Relaxed structures: AuPSe4

In AuPSe4, a fraction x of the P atoms was replaced by As. Every composition used one cell of 12 atoms with 2 of these sites, and the atoms and the lattice relaxed.

AuPSe4 (P-1), relaxed in LDA (VASP):
{"group": "P-1", "cell": {"a": 5.774, "b": 7.219, "c": 7.881, "alpha": 98.88, "beta": 97.94, "gamma": 99.36}, "sites": [["Au", "1a", 0, 0, 0], ["Au", "1h", 0.5, 0.5, 0.5], ["P", "2i", 0.1919, 0.2813, 0.7402], ["Se", "2i", 0.1375, 0.7461, 0.1425], ["Se", "2i", 0.1382, 0.2504, 0.4542], ["Se", "2i", 0.3424, 0.0446, 0.8446], ["Se", "2i", 0.4386, 0.5627, 0.8066]]}

AuPSe4 (P-1), relaxed in r2SCAN+rVV10+SOC (our DFT code):
{"group": "P-1", "cell": {"a": 6.01, "b": 7.315, "c": 8.065, "alpha": 97.6, "beta": 96.12, "gamma": 99.7}, "sites": [["Au", "1a", 0, 0, 0], ["Au", "1h", 0.5, 0.5, 0.5], ["P", "2i", 0.1965, 0.2774, 0.7394], ["Se", "2i", 0.1212, 0.7459, 0.1443], ["Se", "2i", 0.1559, 0.2506, 0.4617], ["Se", "2i", 0.3308, 0.0426, 0.8408], ["Se", "2i", 0.431, 0.5531, 0.7983]]}

AuPSe4 (P-1), relaxed in optB88-vdW (CP2K):
{"group": "P-1", "cell": {"a": 6.059, "b": 7.372, "c": 8.159, "alpha": 97.39, "beta": 97.44, "gamma": 99.62}, "sites": [["Au", "1a", 0, 0, 0], ["Au", "1h", 0.5, 0.5, 0.5], ["P", "2i", 0.1901, 0.2806, 0.7368], ["Se", "2i", 0.1289, 0.7437, 0.1476], ["Se", "2i", 0.1426, 0.2543, 0.4572], ["Se", "2i", 0.3302, 0.0417, 0.8386], ["Se", "2i", 0.4323, 0.5578, 0.8004]]}

Au2AsPSe8 (P1), relaxed in LDA (VASP):
12
Lattice="5.7366 -0.0952 -0.6099 1.218 7.1983 -0.0679 -0.3777 1.4168 7.7161" pbc="T T T"
Au 5.725 -0.067 -0.586
Se 3.771 0.509 0.825
Se 1.058 2.043 0.997
Se 3.863 4.257 1.09
P 4.91 2.338 1.499
Se 1.545 5.926 3.218
Au 3.297 4.216 3.503
Se 5.08 2.505 3.688
As 1.652 6.183 5.534
Se 2.782 4.154 5.919
Se 5.402 6.586 6.106
Se 2.827 8.113 6.308

Au2AsPSe8 (P1), relaxed in r2SCAN+rVV10+SOC (our DFT code):
12
Lattice="5.9822 -0.0768 -0.5212 1.2872 7.2889 -0.1332 -0.2461 1.3406 7.9462" pbc="T T T"
Au 5.966 -0.047 -0.506
Se 4.018 0.502 0.934
Se 1.016 2.057 1.037
Se 4.075 4.242 1.215
P 5.115 2.323 1.612
Se 1.793 5.99 3.365
Au 3.521 4.239 3.631
Se 5.276 2.488 3.805
As 1.898 6.227 5.679
Se 3.015 4.202 6.053
Se 5.899 6.591 6.315
Se 3.018 8.15 6.443

Au2AsPSe8 (P1), relaxed in HSE06+D3(BJ) (our DFT code):
12
Lattice="5.8534 -0.1492 -0.5139 1.1732 7.0851 -0.0757 -0.2607 1.3693 7.7911" pbc="T T T"
Au 5.833 -0.116 -0.503
Se 3.916 0.431 0.961
Se 1.035 2.027 1.04
Se 3.982 4.139 1.2
P 5.016 2.238 1.611
Se 1.649 5.822 3.296
Au 3.398 4.112 3.593
Se 5.174 2.405 3.788
As 1.735 6.06 5.591
Se 2.854 4.063 5.996
Se 5.616 6.379 6.203
Se 2.857 7.969 6.318

Au2AsPSe8 (P1), relaxed in optB88-vdW (CP2K):
12
Lattice="6.0166 -0.0956 -0.5865 1.2737 7.3447 -0.1319 -0.3306 1.3693 8.0378" pbc="T T T"
Au 6.001 -0.063 -0.567
Se 4.023 0.495 0.927
Se 1.062 2.094 1.065
Se 4.085 4.301 1.179
P 5.163 2.357 1.603
Se 1.681 6.006 3.351
Au 3.493 4.267 3.645
Se 5.332 2.521 3.829
As 1.778 6.255 5.714
Se 2.957 4.198 6.116
Se 5.768 6.64 6.325
Se 2.952 8.233 6.484

AuAsSe4 (P-1), relaxed in rVV10 (our DFT code):
{"group": "P-1", "cell": {"a": 6.013, "b": 7.475, "c": 8.112, "alpha": 99.2, "beta": 99.0, "gamma": 97.74}, "sites": [["As", "2i", 0.1781, 0.2873, 0.7349], ["Au", "1a", 0, 0, 0], ["Au", "1h", 0.5, 0.5, 0.5], ["Se", "2i", 0.1405, 0.26, 0.4355], ["Se", "2i", 0.1584, 0.7485, 0.1394], ["Se", "2i", 0.3361, 0.0377, 0.8441], ["Se", "2i", 0.4363, 0.5745, 0.8042]]}

AuAsSe4 (P-1), relaxed in HSE06+D3(BJ) (our DFT code):
{"group": "P-1", "cell": {"a": 5.896, "b": 7.249, "c": 7.891, "alpha": 99.07, "beta": 97.97, "gamma": 97.44}, "sites": [["As", "2i", 0.1812, 0.2867, 0.7359], ["Au", "1a", 0, 0, 0], ["Au", "1h", 0.5, 0.5, 0.5], ["Se", "2i", 0.1464, 0.2616, 0.4377], ["Se", "2i", 0.1524, 0.7472, 0.1394], ["Se", "2i", 0.3314, 0.0361, 0.8397], ["Se", "2i", 0.4324, 0.5722, 0.8031]]}
